Relaxed structures: Al4NAs3

Biaxial strain was applied to Al4NAs3 in the (001) plane. Positive strain is tensile. Indices refer to the conventional cell of the ordered crystal (Amm2). The atoms and the rest of the lattice relaxed, so that the only stress is the imposed one.

Al4NAs3 (Amm2), relaxed in mBEEF (VASP):
{"group": "Amm2", "cell": {"a": 3.786, "b": 7.587, "c": 10.649}, "sites": [["Al", "2b", 0.5, 0, 0.4744], ["Al", "2b", 0.5, 0, 0.9998], ["Al", "4d", 0, 0.2133, 0.2657], ["As", "2a", 0, 0, 0.8691], ["As", "4e", 0.5, 0.2478, 0.627], ["N", "2a", 0, 0, 0.3713]]}

Al4NAs3 (Amm2), +0.5% biaxial strain in the (001) plane, relaxed in r2SCAN (our DFT code):
{"group": "Amm2", "cell": {"a": 3.802, "b": 7.642, "c": 10.604}, "sites": [["Al", "2b", 0.5, 0, 0.4737], ["Al", "2b", 0.5, 0, 0.9999], ["Al", "4d", 0, 0.2128, 0.2662], ["As", "2a", 0, 0, 0.8683], ["As", "4e", 0.5, 0.2473, 0.627], ["N", "2a", 0, 0, 0.3715]]}

Al4NAs3 (Amm2), +0.5% biaxial strain in the (001) plane, relaxed in PBEsol (our DFT code):
{"group": "Amm2", "cell": {"a": 3.783, "b": 7.658, "c": 10.568}, "sites": [["Al", "2b", 0.5, 0, 0.0013], ["Al", "2b", 0.5, 0, 0.4705], ["Al", "4d", 0, 0.2113, 0.2672], ["As", "2a", 0, 0, 0.8667], ["As", "4e", 0.5, 0.2451, 0.627], ["N", "2a", 0, 0, 0.3729]]}

Al4NAs3 (Amm2), +0.5% biaxial strain in the (001) plane, relaxed in mBEEF (VASP):
{"group": "Amm2", "cell": {"a": 3.805, "b": 7.624, "c": 10.597}, "sites": [["Al", "2b", 0.5, 0, 0.4748], ["Al", "2b", 0.5, 0, 0.9993], ["Al", "4d", 0, 0.213, 0.2659], ["As", "2a", 0, 0, 0.8687], ["As", "4e", 0.5, 0.2484, 0.6271], ["N", "2a", 0, 0, 0.3713]]}

Al4NAs3 (Amm2), +1% biaxial strain in the (001) plane, relaxed in r2SCAN (our DFT code):
{"group": "Amm2", "cell": {"a": 3.821, "b": 7.68, "c": 10.545}, "sites": [["Al", "2b", 0.5, 0, 0.4743], ["Al", "2b", 0.5, 0, 0.9991], ["Al", "4d", 0, 0.2123, 0.2664], ["As", "2a", 0, 0, 0.8676], ["As", "4e", 0.5, 0.2481, 0.6272], ["N", "2a", 0, 0, 0.3718]]}

Al4NAs3 (Amm2), +1% biaxial strain in the (001) plane, relaxed in PBEsol (our DFT code):
{"group": "Amm2", "cell": {"a": 3.801, "b": 7.696, "c": 10.497}, "sites": [["Al", "2b", 0.5, 0, 0.0003], ["Al", "2b", 0.5, 0, 0.4712], ["Al", "4d", 0, 0.2106, 0.2675], ["As", "2a", 0, 0, 0.8658], ["As", "4e", 0.5, 0.2461, 0.6272], ["N", "2a", 0, 0, 0.3734]]}

Al4NAs3 (Amm2), +1% biaxial strain in the (001) plane, relaxed in mBEEF (VASP):
{"group": "Amm2", "cell": {"a": 3.824, "b": 7.662, "c": 10.542}, "sites": [["Al", "2b", 0.5, 0, 0.4753], ["Al", "2b", 0.5, 0, 0.9987], ["Al", "4d", 0, 0.2126, 0.266], ["As", "2a", 0, 0, 0.8682], ["As", "4e", 0.5, 0.2491, 0.6272], ["N", "2a", 0, 0, 0.3714]]}

Al4NAs3 (Amm2), +1.5% biaxial strain in the (001) plane, relaxed in r2SCAN (our DFT code):
{"group": "Amm2", "cell": {"a": 3.84, "b": 7.718, "c": 10.485}, "sites": [["Al", "2b", 0.5, 0, 0.4749], ["Al", "2b", 0.5, 0, 0.9983], ["Al", "4d", 0, 0.2118, 0.2666], ["As", "2a", 0, 0, 0.8669], ["As", "4e", 0.5, 0.2489, 0.6273], ["N", "2a", 0, 0, 0.372]]}

Al4NAs3 (Amm2), +1.5% biaxial strain in the (001) plane, relaxed in PBEsol (our DFT code):
{"group": "Amm2", "cell": {"a": 3.82, "b": 7.734, "c": 10.427}, "sites": [["Al", "2b", 0.5, 0, 0.4718], ["Al", "2b", 0.5, 0, 0.9992], ["Al", "4d", 0, 0.21, 0.2678], ["As", "2a", 0, 0, 0.8649], ["As", "4e", 0.5, 0.2471, 0.6274], ["N", "2a", 0, 0, 0.3739]]}

Al4NAs3 (Amm2), +1.5% biaxial strain in the (001) plane, relaxed in mBEEF (VASP):
{"group": "Amm2", "cell": {"a": 3.843, "b": 7.7, "c": 10.486}, "sites": [["Al", "2b", 0.5, 0, 0.4757], ["Al", "2b", 0.5, 0, 0.9981], ["Al", "4d", 0, 0.2122, 0.2662], ["As", "2a", 0, 0, 0.8676], ["As", "4e", 0.5, 0.2498, 0.6273], ["N", "2a", 0, 0, 0.3715]]}

Al4NAs3 (Amm2), +1.5% biaxial strain in the (001) plane, other dimensions held, relaxed in r2SCAN (our DFT code):
{"group": "Amm2", "cell": {"a": 3.84, "b": 7.718, "c": 10.663}, "sites": [["Al", "2b", 0.5, 0, 0.4748], ["Al", "2b", 0.5, 0, 0.9993], ["Al", "4d", 0, 0.2125, 0.2662], ["As", "2a", 0, 0, 0.8684], ["As", "4e", 0.5, 0.2487, 0.6271], ["N", "2a", 0, 0, 0.3709]]}

Al4NAs3 (Amm2), +1.5% biaxial strain in the (001) plane, other dimensions held, relaxed in PBEsol (our DFT code):
{"group": "Amm2", "cell": {"a": 3.82, "b": 7.734, "c": 10.638}, "sites": [["Al", "2b", 0.5, 0, 0.0006], ["Al", "2b", 0.5, 0, 0.4716], ["Al", "4d", 0, 0.2111, 0.2672], ["As", "2a", 0, 0, 0.8669], ["As", "4e", 0.5, 0.2467, 0.6271], ["N", "2a", 0, 0, 0.3723]]}

Al4NAs3 (Amm2), +1.5% biaxial strain in the (001) plane, other dimensions held, relaxed in mBEEF (VASP):
{"group": "Amm2", "cell": {"a": 3.843, "b": 7.7, "c": 10.65}, "sites": [["Al", "2b", 0.5, 0, 0.4758], ["Al", "2b", 0.5, 0, 0.9988], ["Al", "4d", 0, 0.2128, 0.2658], ["As", "2a", 0, 0, 0.8689], ["As", "4e", 0.5, 0.2497, 0.6272], ["N", "2a", 0, 0, 0.3705]]}
